Crystal record: Nb2Cr3Si (P63/mmc)

The starting structure is a calculated one from the Open Quantum Materials Database.

How was it computed?
Structure relaxed by r2SCAN in our DFT code. Relaxed separately: PBEsol (our DFT code), the machine-learned potential PET-OMat-S and the hybrid HSE06 (our DFT code).

Computing times, on virtual CPUs of a shared AMD EPYC server
Method | k-points | One run
r2SCAN (our DFT code) | 7×7×4 | 54 s on 1 CPU
r2SCAN (VASP) | 7×7×4 | not given
PBEsol (our DFT code) | 7×7×4 | 19 s on 1 CPU
rSCAN (VASP) | 7×7×4 | not given
HSE06 (our DFT code) | 7×7×4 | 48 s on 6 CPUs
PET-OMat-S | n/a | under 1 s on 1 CPU
One run is the wall time to compute the 12-atom cell from scratch, at fixed geometry with those k-points, plus any analysis of its bands, orbitals and charges, which differs between methods.

The properties listed below are for a state with no moment on Cr. HSE06 tends to make a metal's bands too wide and its moments too large, so a GGA is often nearer to measurement. The density of states is a broadened average over interpolated bands, and can be 20% or more from the value at the Fermi level itself.

Where are the atoms?
data_Nb2Cr3Si
_symmetry_space_group_name_H-M 'P63/mmc'
_symmetry_Int_Tables_number 194
_cell_length_a 4.831
_cell_length_b 4.831
_cell_length_c 8.123
_cell_angle_alpha 90
_cell_angle_beta 90
_cell_angle_gamma 120
loop_
_atom_site_label
_atom_site_fract_x
_atom_site_fract_y
_atom_site_fract_z
Si1 0 0 0
Cr1 0.344 0.172 0.25
Nb1 0.3333 0.6667 0.0645

What does the calculation predict?
Formation energy (eV/atom): r2SCAN gives −0.235, PBEsol gives −0.370, PET-OMat-S gives −0.340, HSE06 gives 0.124
Bulk modulus (GPa): PBEsol gives 241, PET-OMat-S gives 219, HSE06 gives 253
Density of states within 0.4 eV of E_F (states/eV per atom): r2SCAN gives 0.52, PBEsol gives 0.61, HSE06 gives 0.32
Shear modulus (GPa): PBEsol gives 124, PET-OMat-S gives 104, HSE06 gives 133

What is known of its stability?
At 0 K, PBEsol finds no imaginary vibration at the zone centre.